Relaxed structures: ZnS

The amount of Ga in ZnS was varied, by putting it in place of one Zn atom (site 1 of 3) in cells of 36 and 12 atoms. In each cell the atoms and the lattice relaxed.

Ga substituting for Zn (site 1 of 3) in ZnS (P63mc), 5.56% Ga, spin-polarized, relaxed in PBEsol (VASP):
{"group": "P31m", "cell": {"a": 6.583, "c": 18.705}, "sites": [["Ga", "1a", 0, 0, 0.8346], ["S", "1a", 0, 0, 0.2913], ["S", "1a", 0, 0, 0.9659], ["S", "2b", "1/3", "2/3", 0.2927], ["S", "2b", "1/3", "2/3", 0.9584], ["S", "3c", 0, 0.3337, 0.4574], ["S", "3c", 0, 0.3461, 0.7885], ["S", "3c", 0, 0.6645, 0.127], ["S", "3c", 0, 0.6687, 0.6232], ["Zn", "1a", 0, 0, 0.1666], ["Zn", "2b", "1/3", "2/3", 0.1689], ["Zn", "2b", "1/3", "2/3", 0.8339], ["Zn", "3c", 0, 0.3325, 0.3332], ["Zn", "3c", 0, 0.3359, 0.664], ["Zn", "3c", 0, 0.6625, 0.0028], ["Zn", "3c", 0, 0.6674, 0.4985]]}

Ga substituting for Zn (site 1 of 3) in ZnS (P63mc), 16.7% Ga, relaxed in PBEsol (VASP):
12
Lattice="3.807 0 0 -1.9035 3.297 0 0 0 19.0912" pbc="T T T"
Zn 0 0 0.192
S 0 0 2.518
Zn 0 2.198 3.28
S 0 2.198 5.603
Zn 1.904 1.099 6.362
S 1.904 1.099 8.689
Zn 0 0 9.454
S 0 0 11.791
Zn 1.904 1.099 12.547
S 1.904 1.099 14.902
Ga 0 2.198 15.95
S 0 2.198 18.487
